Monoclinic AlAsO4 from first principles

AlAsO4 was built from AlPO4 (P21) by replacing P by As.

How was it computed?
We optimised the atoms and lattice with plane-wave HSE06 in our DFT code, keeping the symmetry. For comparison we relaxed it with r2SCAN (our DFT code) and the hybrid HISS+SOC (our DFT code).

Computing times, on virtual CPUs of a shared Intel Xeon server
Method | k-points | One run
HSE06 (our DFT code) | 3×2×3 | 2.6 min on 1 CPU
r2SCAN (our DFT code) | 6×3×6 | 2.7 min on 1 CPU
SCAN (VASP) | 6×3×6 | not given
MGGAC (VASP) | 6×3×6 | not given
HISS+SOC (our DFT code) | 3×2×3 | 3.1 min on 6 CPUs
HSE06+BSE (VASP) | 5×3×5 | not given
One run is the wall time to compute the 12-atom cell from scratch, at fixed geometry with those k-points, plus any analysis of its bands, orbitals and charges, which differs between methods. Semilocal runs correct the energies, forces and stresses of HSE06 (our DFT code) and HISS+SOC (our DFT code) for a coarse k-mesh, and a single run's time leaves them out. The time of a method with +BSE in its name includes its semilocal bands and screening, but not the run whose gap it borrows.

HISS is a doubly range-separated hybrid on PBE, with exact exchange only at middle range. The HSE06 k-mesh is coarse, which can put its gap about 0.05 eV off.

Where are the atoms?
The crystal is monoclinic (P21). Its primitive cell in POSCAR format:
AlAsO4
1.0
5.1616 0 0.0001
0 8.7075 0
-2.5804 0 4.5534
O Al As
8 2 2
Direct
0.0361 0.0161 0.4092
0.9639 0.5161 0.5908
0.1485 0.3084 0.3038
0.8515 0.8084 0.6962
0.2077 0.0682 0.0043
0.7923 0.5682 0.9957
0.3938 0.6119 0.4196
0.6062 0.1119 0.5804
0.0796 0.4999 0.3299
0.9204 0.9999 0.6701
0.2484 0.1261 0.3257
0.7516 0.6261 0.6743

What does the calculation predict?
Method | Band gap (eV) | Formation energy (eV/atom) | Volume per atom (Å³) | Harmonic-mean electron mass (m_e)
HSE06 | 6.29 | −2.088 | 17.05 | n/a
r2SCAN | 5.04 | −2.153 | 16.37 | 0.547
HISS+SOC | 7.55 | n/a | 17.14 | n/a

In HSE06 the gap is nearly direct. Local-orbital LDA in the program SIESTA has no result, as its relaxation didn't settle in 14 steps. Excitons were added by the Bethe-Salpeter equation (HSE06+BSE, in VASP), on PBEsol bands moved rigidly to the gap of HSE06. In tests, such excitons' binding energies lay up to 35% above those of published calculations. The ions are held still. In a polar crystal their screening weakens the real binding, at times severalfold if it is well under 1 eV. The equation's k-mesh and limited bands can put its refractive index 5% off, or 10% near the absorption edge. HSE06's gap is often 1 to 3 eV too narrow in a wide-gap crystal, and about 1 eV in a thin film, which puts the excitons too low by as much, and an index up to 15% too high. In HSE06+BSE, the lowest direct exciton's binding energy is 1.86 eV and the mean refractive index at 589 nm is 1.59. The binding energy counts from the smallest direct gap, and that exciton is dark or weak.

What has been measured?
A sample of this composition has been made, with a cell that fits P3121 (“The crystal structure of AlAsO4 at high pressure”, 1991).

What is known of its stability?
At 0 K, HSE06 finds it unstable, with imaginary vibration at the zone centre (down to 30i cm⁻¹), though r2SCAN finds no imaginary vibration at the zone centre.